Relaxed structures: CaSn2

The outermost plane of Sn on both faces of a (10-10) film of CaSn2 was replaced by Ga, Ge or Pb. The film has 9 atoms in its cell. They relaxed, at the in-plane lattice that an earlier step gave it.

A (10-10) film of CaSn2, about 12 Å thick, relaxed in PBEsol:
9
Lattice="4.4807 0 0 0 5.0624 0 0 0 23.3358" pbc="T T F"
Sn 0 3.029 6.192
Ca 2.24 0.535 7.446
Sn 0 3.28 8.997
Sn 2.24 2.007 10.33
Ca 0 0 11.668
Sn 2.24 3.055 13.005
Sn 0 1.782 14.339
Ca 2.24 4.527 15.89
Sn 0 2.033 17.144

A (10-10) film of CaSn2, about 12 Å thick, with Ga for the outermost Sn, relaxed in PBEsol:
9
Lattice="4.4807 0 0 0 5.0624 0 0 0 23.9459" pbc="T T F"
Ga 0 3.536 6.483
Ca 2.24 0.398 7.974
Sn 0 3.023 9.095
Sn 2.24 2.031 10.657
Ca 0 0 11.973
Sn 2.24 3.031 13.289
Sn 0 2.039 14.851
Ca 2.24 4.665 15.972
Ga 0 1.526 17.463

A (10-10) film of CaSn2, about 12 Å thick, with Ge for the outermost Sn, relaxed in PBEsol:
9
Lattice="4.4807 0 0 0 5.0624 0 0 0 23.9459" pbc="T T F"
Ge 0 3.335 6.688
Ca 2.24 0.871 7.523
Sn 0 3.381 9.276
Sn 2.24 2.049 10.616
Ca 0 0 11.973
Sn 2.24 3.013 13.33
Sn 0 1.682 14.67
Ca 2.24 4.191 16.423
Ge 0 1.728 17.258

A (10-10) film of CaSn2, about 12 Å thick, with Pb for the outermost Sn, relaxed in PBEsol:
9
Lattice="4.4807 0 0 0 5.0624 0 0 0 23.9459" pbc="T T F"
Pb 0 2.844 6.394
Ca 2.24 0.365 7.92
Sn 0 3.216 9.283
Sn 2.24 2.002 10.647
Ca 0 0 11.973
Sn 2.24 3.06 13.298
Sn 0 1.846 14.663
Ca 2.24 4.697 16.026
Pb 0 2.219 17.552
